Computed properties of Mn3Fe3PtCo (P4mm)

This crystal was modelled from Mn3Fe3PtNi (P4mm; itself made from Fe3Ni by substitution) by replacing Ni by Co.

r2SCAN: meta-GGA DFT (VASP), gave the structure
PET-OMat-S: machine-learned potential, relaxed for itself
WC: all-electron DFT with the Wu-Cohen GGA (FLEUR), at the r2SCAN geometry

Computing times, on virtual CPUs of a shared Intel Xeon server
Method | k-points | One run
r2SCAN (VASP) | 11×11×6 | not given
r2SCAN (GPAW) | 11×11×6 | 12 min on 8 CPUs
WC (FLEUR) | 11×11×6 | not given
PET-OMat-S | n/a | under 1 s on 1 CPU
PBEsol+DMFT (w2dynamics) | 12×12×6 | not given
One run is the wall time to compute the 8-atom cell from scratch, at fixed geometry with those k-points, plus any analysis of its bands, orbitals and charges, which differs between methods. DMFT's k-points and times are for primitive cells, which can have fewer atoms, and one run covers its bands and all the iterations of its loop.

r2SCAN tends to overstate a metal's moments. The formation energy's elemental references include antiferromagnetic fcc Mn. The density of states is a broadened average over interpolated bands, and can be 20% or more from the value at the Fermi level itself. The spins were started parallel, and another order may lie lower.

The crystal is tetragonal, P4mm (No. 99), with a = 3.707 Å, c = 7.825 Å. Its sites are Mn 1b (1/2, 1/2, 0.009), 2c (0, 1/2, 0.752); Fe 2c (0, 1/2, 0.248), 1b (1/2, 1/2, 0.491); Co 1a (0, 0, 0.003); Pt 1a (0, 0, 0.497).

Property | Method and value
Formation energy (eV/atom) | r2SCAN gives −0.051, PET-OMat-S gives −0.054
Spin moment per atom (μB) | r2SCAN gives 2.78, WC gives 2.42
Volume per atom (Å³) | r2SCAN gives 13.44, PET-OMat-S gives 11.89
Bulk modulus (GPa) | PET-OMat-S gives 98
Density of states at E_F (states/eV per atom) | r2SCAN gives 0.67, WC gives 1.50

It has no band gap in r2SCAN, and the states at the Fermi level are mainly Fe d and Mn d. Dynamical mean-field theory (PBEsol+DMFT in w2dynamics; U = 7.3 eV and J = 0.88 eV on Co d; U = 6.6 eV and J = 0.82 eV on Fe d; U = 6 eV and J = 0.76 eV on Mn d) describes the paramagnet at 600 K. Such results depend on U and J. The paramagnet is a bad metal, in which d electrons of Mn scatter too strongly to form quasiparticles, so it has no mass enhancement. It has unscreened d moments of up to 3.5 μB.

At 0 K, PET-OMat-S finds no imaginary vibration in a supercell of 32 atoms.